Relaxed structures: Co2Ni3Si10

In Co2Ni3Si10, every Ni atom was replaced by Pd or Pt. Each began in the structure of Co2Ni3Si10, and the atoms and the lattice relaxed within its symmetry.

Co2Pd3Si10 (I4/mmm), relaxed in r2SCAN (VASP):
{"group": "I4/mmm", "cell": {"a": 3.806, "c": 29.759}, "sites": [["Co", "4e", 0, 0, 0.0983], ["Pd", "2b", 0, 0, 0.5], ["Pd", "4e", 0, 0, 0.3044], ["Si", "4d", 0, 0.5, 0.25], ["Si", "8g", 0, 0.5, 0.0538], ["Si", "8g", 0, 0.5, 0.1419]]}

Co2Pd3Si10 (I4/mmm), relaxed in PBEsol (VASP):
{"group": "I4/mmm", "cell": {"a": 3.809, "c": 29.595}, "sites": [["Co", "4e", 0, 0, 0.0985], ["Pd", "2b", 0, 0, 0.5], ["Pd", "4e", 0, 0, 0.304], ["Si", "4d", 0, 0.5, 0.25], ["Si", "8g", 0, 0.5, 0.0537], ["Si", "8g", 0, 0.5, 0.1423]]}

Co2Pt3Si10 (I4/mmm), relaxed in r2SCAN (VASP):
{"group": "I4/mmm", "cell": {"a": 3.853, "c": 29.171}, "sites": [["Co", "4e", 0, 0, 0.0985], ["Pt", "2b", 0, 0, 0.5], ["Pt", "4e", 0, 0, 0.3035], ["Si", "4d", 0, 0.5, 0.25], ["Si", "8g", 0, 0.5, 0.0538], ["Si", "8g", 0, 0.5, 0.1424]]}

Co2Pt3Si10 (I4/mmm), relaxed in PBEsol (VASP):
{"group": "I4/mmm", "cell": {"a": 3.857, "c": 29.105}, "sites": [["Co", "4e", 0, 0, 0.0986], ["Pt", "2b", 0, 0, 0.5], ["Pt", "4e", 0, 0, 0.3035], ["Si", "4d", 0, 0.5, 0.25], ["Si", "8g", 0, 0.5, 0.0537], ["Si", "8g", 0, 0.5, 0.1426]]}

Co2Pd3Si10 (I4/mmm), held on the lattice of Co2Ni3Si10, relaxed in r2SCAN (VASP):
{"group": "I4/mmm", "cell": {"a": 3.773, "c": 26.69}, "sites": [["Co", "4e", 0, 0, 0.0987], ["Pd", "2b", 0, 0, 0.5], ["Pd", "4e", 0, 0, 0.303], ["Si", "4d", 0, 0.5, 0.25], ["Si", "8g", 0, 0.5, 0.0529], ["Si", "8g", 0, 0.5, 0.1436]]}

Co2Pd3Si10 (I4/mmm), held on the lattice of Co2Ni3Si10, relaxed in PBEsol (VASP):
{"group": "I4/mmm", "cell": {"a": 3.776, "c": 26.692}, "sites": [["Co", "4e", 0, 0, 0.0987], ["Pd", "2b", 0, 0, 0.5], ["Pd", "4e", 0, 0, 0.303], ["Si", "4d", 0, 0.5, 0.25], ["Si", "8g", 0, 0.5, 0.0528], ["Si", "8g", 0, 0.5, 0.1437]]}
